Relaxed structures: NiCu4Al5

Films of NiCu4Al5 were cut with (110) or (101) faces. Each has the bulk's composition, and bare surfaces. Indices refer to the conventional cell of the ordered crystal (P4/mmm). On the cubic axes of the simpler crystal in which Ni and Cu aren't told apart, (110) is of the type {110} and (101) is of the type {510}. The in-plane lattice was held at the bulk's, and all atoms relaxed.

The (110) surface of NiCu4Al5 (P4/mmm), 8.3 Å film, relaxed in r2SCAN:
40
Lattice="14.531 0 0 0 4.1724 0 0 0 19.2558" pbc="T T F"
Al 4.342 0 6.41
Al 7.265 0 6.378
Al 10.189 0 6.41
Cu 5.833 2.086 6.436
Cu 8.698 2.086 6.436
Al 1.383 0 6.487
Al 13.148 0 6.487
Cu 2.851 2.086 6.479
Cu 11.68 2.086 6.479
Ni 0 2.086 6.66
Al 4.361 2.086 8.509
Al 7.265 2.086 8.533
Al 10.17 2.086 8.509
Ni 0 0 8.616
Cu 2.93 0 8.635
Cu 5.819 0 8.619
Cu 8.712 0 8.619
Cu 11.601 0 8.635
Al 1.396 2.086 8.59
Al 13.135 2.086 8.59
Ni 0 2.086 10.64
Cu 2.93 2.086 10.621
Cu 5.819 2.086 10.637
Cu 8.712 2.086 10.637
Cu 11.601 2.086 10.621
Al 1.396 0 10.666
Al 4.361 0 10.747
Al 7.265 0 10.723
Al 10.17 0 10.747
Al 13.135 0 10.666
Ni 0 0 12.596
Cu 2.851 0 12.777
Cu 5.833 0 12.82
Cu 8.698 0 12.82
Cu 11.68 0 12.777
Al 1.383 2.086 12.769
Al 4.342 2.086 12.845
Al 10.189 2.086 12.845
Al 13.148 2.086 12.769
Al 7.265 2.086 12.878

The (110) surface of NiCu4Al5 (P4/mmm), 8.3 Å film, relaxed in PBEsol:
40
Lattice="14.5153 0 0 0 4.1708 0 0 0 19.2558" pbc="T T F"
Al 4.334 0 6.393
Al 7.258 0 6.362
Al 10.181 0 6.393
Cu 5.826 2.085 6.45
Cu 8.69 2.085 6.45
Al 1.382 0 6.474
Al 13.134 0 6.474
Cu 2.846 2.085 6.491
Cu 11.669 2.085 6.491
Ni 0 2.085 6.664
Al 4.354 2.085 8.52
Al 7.258 2.085 8.542
Al 10.161 2.085 8.52
Ni 0 0 8.607
Cu 2.925 0 8.622
Cu 5.812 0 8.607
Cu 8.703 0 8.607
Cu 11.59 0 8.622
Al 1.395 2.085 8.597
Al 13.12 2.085 8.597
Ni 0 2.085 10.648
Cu 2.925 2.085 10.634
Cu 5.812 2.085 10.649
Cu 8.703 2.085 10.649
Cu 11.59 2.085 10.634
Al 1.395 0 10.659
Al 4.354 0 10.736
Al 7.258 0 10.714
Al 10.161 0 10.736
Al 13.12 0 10.659
Ni 0 0 12.592
Cu 2.846 0 12.765
Cu 5.826 0 12.806
Cu 8.69 0 12.806
Cu 11.669 0 12.765
Al 1.382 2.085 12.781
Al 13.134 2.085 12.781
Al 4.334 2.085 12.862
Al 7.258 2.085 12.894
Al 10.181 2.085 12.862

The (110) surface of NiCu4Al5 (P4/mmm), 8.3 Å film, relaxed in r2SCAN+rVV10:
40
Lattice="14.5066 0 0 0 4.1612 0 0 0 19.2558" pbc="T T F"
Al 4.334 0 6.408
Al 7.253 0 6.377
Al 10.173 0 6.408
Al 1.38 0 6.482
Al 13.127 0 6.482
Cu 2.847 2.081 6.497
Cu 5.82 2.081 6.458
Cu 8.687 2.081 6.458
Cu 11.66 2.081 6.497
Ni 0 2.081 6.665
Al 4.351 2.081 8.523
Al 7.253 2.081 8.543
Al 10.156 2.081 8.523
Ni 0 0 8.614
Cu 2.919 0 8.626
Cu 5.808 0 8.611
Cu 8.698 0 8.611
Cu 11.588 0 8.626
Al 1.393 2.081 8.595
Al 13.114 2.081 8.595
Ni 0 2.081 10.642
Cu 2.919 2.081 10.63
Cu 5.808 2.081 10.645
Cu 8.698 2.081 10.645
Cu 11.588 2.081 10.63
Al 1.393 0 10.661
Al 4.351 0 10.733
Al 7.253 0 10.712
Al 10.156 0 10.733
Al 13.114 0 10.661
Ni 0 0 12.591
Cu 2.847 0 12.759
Cu 5.82 0 12.798
Cu 8.687 0 12.798
Cu 11.66 0 12.759
Al 1.38 2.081 12.774
Al 4.334 2.081 12.848
Al 10.173 2.081 12.848
Al 13.127 2.081 12.774
Al 7.253 2.081 12.878
